Relaxed structures: Ta2Nb2AsN3

Biaxial strain was applied to Ta2Nb2AsN3 in the (001) plane. Positive strain is tensile. Indices refer to the conventional cell of the ordered crystal (Pmm2). The atoms and the rest of the lattice relaxed, so that the only stress is the imposed one.

Ta2Nb2AsN3 (Pmm2), relaxed in BEEF-vdW (VASP):
{"group": "Pmm2", "cell": {"a": 3.0, "b": 3.048, "c": 11.037}, "sites": [["As", "1a", 0, 0, 0.0899], ["N", "1b", 0, 0.5, 0.8139], ["N", "1c", 0.5, 0, 0.3507], ["N", "1d", 0.5, 0.5, 0.5802], ["Nb", "1c", 0.5, 0, 0.7392], ["Nb", "1d", 0.5, 0.5, 0.9695], ["Ta", "1a", 0, 0, 0.5081], ["Ta", "1b", 0, 0.5, 0.279]]}

Ta2Nb2AsN3 (Pmm2), -1.6% biaxial strain in the (001) plane, relaxed in r2SCAN (our DFT code):
{"group": "Pmm2", "cell": {"a": 2.936, "b": 2.983, "c": 11.091}, "sites": [["As", "1a", 0, 0, 0.0914], ["N", "1b", 0, 0.5, 0.8133], ["N", "1c", 0.5, 0, 0.3513], ["N", "1d", 0.5, 0.5, 0.5795], ["Nb", "1c", 0.5, 0, 0.7385], ["Nb", "1d", 0.5, 0.5, 0.969], ["Ta", "1a", 0, 0, 0.5079], ["Ta", "1b", 0, 0.5, 0.2797]]}

Ta2Nb2AsN3 (Pmm2), -1.6% biaxial strain in the (001) plane, relaxed in PBEsol (our DFT code):
{"group": "Pmm2", "cell": {"a": 2.917, "b": 2.964, "c": 11.055}, "sites": [["As", "1a", 0, 0, 0.0918], ["N", "1b", 0, 0.5, 0.8128], ["N", "1c", 0.5, 0, 0.3518], ["N", "1d", 0.5, 0.5, 0.5802], ["Nb", "1c", 0.5, 0, 0.738], ["Nb", "1d", 0.5, 0.5, 0.9678], ["Ta", "1a", 0, 0, 0.5081], ["Ta", "1b", 0, 0.5, 0.2801]]}

Ta2Nb2AsN3 (Pmm2), -1.6% biaxial strain in the (001) plane, relaxed in BEEF-vdW (VASP):
{"group": "Pmm2", "cell": {"a": 2.952, "b": 2.999, "c": 11.163}, "sites": [["As", "1a", 0, 0, 0.0913], ["N", "1b", 0, 0.5, 0.8129], ["N", "1c", 0.5, 0, 0.3516], ["N", "1d", 0.5, 0.5, 0.58], ["Nb", "1c", 0.5, 0, 0.7384], ["Nb", "1d", 0.5, 0.5, 0.968], ["Ta", "1a", 0, 0, 0.5083], ["Ta", "1b", 0, 0.5, 0.2801]]}

Ta2Nb2AsN3 (Pmm2), -1.6% biaxial strain in the (001) plane, relaxed in HSE06 (our DFT code):
{"group": "Pmm2", "cell": {"a": 2.923, "b": 2.971, "c": 11.031}, "sites": [["As", "1a", 0, 0, 0.0904], ["N", "1b", 0, 0.5, 0.8136], ["N", "1c", 0.5, 0, 0.3512], ["N", "1d", 0.5, 0.5, 0.5801], ["Nb", "1c", 0.5, 0, 0.739], ["Nb", "1d", 0.5, 0.5, 0.9689], ["Ta", "1a", 0, 0, 0.5082], ["Ta", "1b", 0, 0.5, 0.2793]]}

Ta2Nb2AsN3 (Pmm2), -0.8% biaxial strain in the (001) plane, relaxed in r2SCAN (our DFT code):
{"group": "Pmm2", "cell": {"a": 2.96, "b": 3.008, "c": 11.031}, "sites": [["As", "1a", 0, 0, 0.0907], ["N", "1b", 0, 0.5, 0.8137], ["N", "1c", 0.5, 0, 0.3509], ["N", "1d", 0.5, 0.5, 0.5796], ["Nb", "1c", 0.5, 0, 0.7389], ["Nb", "1d", 0.5, 0.5, 0.9697], ["Ta", "1a", 0, 0, 0.5078], ["Ta", "1b", 0, 0.5, 0.2793]]}

Ta2Nb2AsN3 (Pmm2), -0.8% biaxial strain in the (001) plane, relaxed in PBEsol (our DFT code):
{"group": "Pmm2", "cell": {"a": 2.941, "b": 2.988, "c": 10.984}, "sites": [["As", "1a", 0, 0, 0.091], ["N", "1b", 0, 0.5, 0.8134], ["N", "1c", 0.5, 0, 0.3512], ["N", "1d", 0.5, 0.5, 0.5802], ["Nb", "1c", 0.5, 0, 0.7386], ["Nb", "1d", 0.5, 0.5, 0.9687], ["Ta", "1a", 0, 0, 0.508], ["Ta", "1b", 0, 0.5, 0.2795]]}

Ta2Nb2AsN3 (Pmm2), -0.8% biaxial strain in the (001) plane, relaxed in BEEF-vdW (VASP):
{"group": "Pmm2", "cell": {"a": 2.976, "b": 3.024, "c": 11.097}, "sites": [["As", "1a", 0, 0, 0.0906], ["N", "1b", 0, 0.5, 0.8135], ["N", "1c", 0.5, 0, 0.3511], ["N", "1d", 0.5, 0.5, 0.58], ["Nb", "1c", 0.5, 0, 0.7389], ["Nb", "1d", 0.5, 0.5, 0.9688], ["Ta", "1a", 0, 0, 0.5082], ["Ta", "1b", 0, 0.5, 0.2795]]}

Ta2Nb2AsN3 (Pmm2), -0.8% biaxial strain in the (001) plane, relaxed in HSE06 (our DFT code):
{"group": "Pmm2", "cell": {"a": 2.947, "b": 2.995, "c": 10.973}, "sites": [["As", "1a", 0, 0, 0.0897], ["N", "1b", 0, 0.5, 0.8139], ["N", "1c", 0.5, 0, 0.3508], ["N", "1d", 0.5, 0.5, 0.5802], ["Nb", "1c", 0.5, 0, 0.7394], ["Nb", "1d", 0.5, 0.5, 0.9696], ["Ta", "1a", 0, 0, 0.5081], ["Ta", "1b", 0, 0.5, 0.2788]]}

Ta2Nb2AsN3 (Pmm2), +0.8% biaxial strain in the (001) plane, relaxed in r2SCAN (our DFT code):
{"group": "Pmm2", "cell": {"a": 3.008, "b": 3.056, "c": 10.916}, "sites": [["As", "1a", 0, 0, 0.0893], ["N", "1b", 0, 0.5, 0.8146], ["N", "1c", 0.5, 0, 0.3504], ["N", "1d", 0.5, 0.5, 0.5799], ["Nb", "1c", 0.5, 0, 0.7394], ["Nb", "1d", 0.5, 0.5, 0.9709], ["Ta", "1a", 0, 0, 0.5076], ["Ta", "1b", 0, 0.5, 0.2784]]}

Ta2Nb2AsN3 (Pmm2), +0.8% biaxial strain in the (001) plane, relaxed in PBEsol (our DFT code):
{"group": "Pmm2", "cell": {"a": 2.989, "b": 3.036, "c": 10.861}, "sites": [["As", "1a", 0, 0, 0.0896], ["N", "1b", 0, 0.5, 0.8143], ["N", "1c", 0.5, 0, 0.3504], ["N", "1d", 0.5, 0.5, 0.5805], ["Nb", "1c", 0.5, 0, 0.7393], ["Nb", "1d", 0.5, 0.5, 0.9701], ["Ta", "1a", 0, 0, 0.5078], ["Ta", "1b", 0, 0.5, 0.2786]]}

Ta2Nb2AsN3 (Pmm2), +0.8% biaxial strain in the (001) plane, relaxed in BEEF-vdW (VASP):
{"group": "Pmm2", "cell": {"a": 3.024, "b": 3.073, "c": 10.979}, "sites": [["As", "1a", 0, 0, 0.0892], ["N", "1b", 0, 0.5, 0.8144], ["N", "1c", 0.5, 0, 0.3504], ["N", "1d", 0.5, 0.5, 0.5803], ["Nb", "1c", 0.5, 0, 0.7395], ["Nb", "1d", 0.5, 0.5, 0.9702], ["Ta", "1a", 0, 0, 0.5079], ["Ta", "1b", 0, 0.5, 0.2786]]}

Ta2Nb2AsN3 (Pmm2), +0.8% biaxial strain in the (001) plane, relaxed in HSE06 (our DFT code):
{"group": "Pmm2", "cell": {"a": 2.994, "b": 3.043, "c": 10.864}, "sites": [["As", "1a", 0, 0, 0.0883], ["N", "1b", 0, 0.5, 0.8147], ["N", "1c", 0.5, 0, 0.3503], ["N", "1d", 0.5, 0.5, 0.5805], ["Nb", "1c", 0.5, 0, 0.7399], ["Nb", "1d", 0.5, 0.5, 0.9708], ["Ta", "1a", 0, 0, 0.5079], ["Ta", "1b", 0, 0.5, 0.278]]}

Ta2Nb2AsN3 (Pmm2), +1.6% biaxial strain in the (001) plane, relaxed in r2SCAN (our DFT code):
{"group": "Pmm2", "cell": {"a": 3.032, "b": 3.08, "c": 10.862}, "sites": [["As", "1a", 0, 0, 0.0886], ["N", "1b", 0, 0.5, 0.815], ["N", "1c", 0.5, 0, 0.3502], ["N", "1d", 0.5, 0.5, 0.5802], ["Nb", "1c", 0.5, 0, 0.7396], ["Nb", "1d", 0.5, 0.5, 0.9715], ["Ta", "1a", 0, 0, 0.5074], ["Ta", "1b", 0, 0.5, 0.2779]]}

Ta2Nb2AsN3 (Pmm2), +1.6% biaxial strain in the (001) plane, relaxed in PBEsol (our DFT code):
{"group": "Pmm2", "cell": {"a": 3.012, "b": 3.06, "c": 10.802}, "sites": [["As", "1a", 0, 0, 0.0888], ["N", "1b", 0, 0.5, 0.8147], ["N", "1c", 0.5, 0, 0.3501], ["N", "1d", 0.5, 0.5, 0.5807], ["Nb", "1c", 0.5, 0, 0.7396], ["Nb", "1d", 0.5, 0.5, 0.9708], ["Ta", "1a", 0, 0, 0.5077], ["Ta", "1b", 0, 0.5, 0.2781]]}

Ta2Nb2AsN3 (Pmm2), +1.6% biaxial strain in the (001) plane, relaxed in BEEF-vdW (VASP):
{"group": "Pmm2", "cell": {"a": 3.048, "b": 3.097, "c": 10.922}, "sites": [["As", "1a", 0, 0, 0.0885], ["N", "1b", 0, 0.5, 0.8149], ["N", "1c", 0.5, 0, 0.3502], ["N", "1d", 0.5, 0.5, 0.5806], ["Nb", "1c", 0.5, 0, 0.7397], ["Nb", "1d", 0.5, 0.5, 0.9708], ["Ta", "1a", 0, 0, 0.5078], ["Ta", "1b", 0, 0.5, 0.2781]]}

Ta2Nb2AsN3 (Pmm2), +1.6% biaxial strain in the (001) plane, relaxed in HSE06 (our DFT code):
{"group": "Pmm2", "cell": {"a": 3.018, "b": 3.067, "c": 10.812}, "sites": [["As", "1a", 0, 0, 0.0877], ["N", "1b", 0, 0.5, 0.8152], ["N", "1c", 0.5, 0, 0.3501], ["N", "1d", 0.5, 0.5, 0.5808], ["Nb", "1c", 0.5, 0, 0.7401], ["Nb", "1d", 0.5, 0.5, 0.9714], ["Ta", "1a", 0, 0, 0.5078], ["Ta", "1b", 0, 0.5, 0.2775]]}

Ta2Nb2AsN3 (Pmm2), +1.6% biaxial strain in the (001) plane, other dimensions held, relaxed in r2SCAN (our DFT code):
{"group": "Pmm2", "cell": {"a": 3.032, "b": 3.08, "c": 10.973}, "sites": [["As", "1a", 0, 0, 0.0889], ["N", "1b", 0, 0.5, 0.8147], ["N", "1c", 0.5, 0, 0.3505], ["N", "1d", 0.5, 0.5, 0.58], ["Nb", "1c", 0.5, 0, 0.7394], ["Nb", "1d", 0.5, 0.5, 0.9709], ["Ta", "1a", 0, 0, 0.5076], ["Ta", "1b", 0, 0.5, 0.2785]]}

Ta2Nb2AsN3 (Pmm2), +1.6% biaxial strain in the (001) plane, other dimensions held, relaxed in PBEsol (our DFT code):
{"group": "Pmm2", "cell": {"a": 3.012, "b": 3.06, "c": 10.921}, "sites": [["As", "1a", 0, 0, 0.0892], ["N", "1b", 0, 0.5, 0.8144], ["N", "1c", 0.5, 0, 0.3505], ["N", "1d", 0.5, 0.5, 0.5805], ["Nb", "1c", 0.5, 0, 0.7393], ["Nb", "1d", 0.5, 0.5, 0.9701], ["Ta", "1a", 0, 0, 0.5078], ["Ta", "1b", 0, 0.5, 0.2788]]}

Ta2Nb2AsN3 (Pmm2), +1.6% biaxial strain in the (001) plane, other dimensions held, relaxed in BEEF-vdW (VASP):
{"group": "Pmm2", "cell": {"a": 3.048, "b": 3.097, "c": 11.037}, "sites": [["As", "1a", 0, 0, 0.0888], ["N", "1b", 0, 0.5, 0.8146], ["N", "1c", 0.5, 0, 0.3505], ["N", "1d", 0.5, 0.5, 0.5803], ["Nb", "1c", 0.5, 0, 0.7395], ["Nb", "1d", 0.5, 0.5, 0.9702], ["Ta", "1a", 0, 0, 0.5079], ["Ta", "1b", 0, 0.5, 0.2787]]}

Ta2Nb2AsN3 (Pmm2), +1.6% biaxial strain in the (001) plane, other dimensions held, relaxed in HSE06 (our DFT code):
{"group": "Pmm2", "cell": {"a": 3.018, "b": 3.067, "c": 10.918}, "sites": [["As", "1a", 0, 0, 0.0879], ["N", "1b", 0, 0.5, 0.8149], ["N", "1c", 0.5, 0, 0.3504], ["N", "1d", 0.5, 0.5, 0.5806], ["Nb", "1c", 0.5, 0, 0.7399], ["Nb", "1d", 0.5, 0.5, 0.9709], ["Ta", "1a", 0, 0, 0.5079], ["Ta", "1b", 0, 0.5, 0.2781]]}
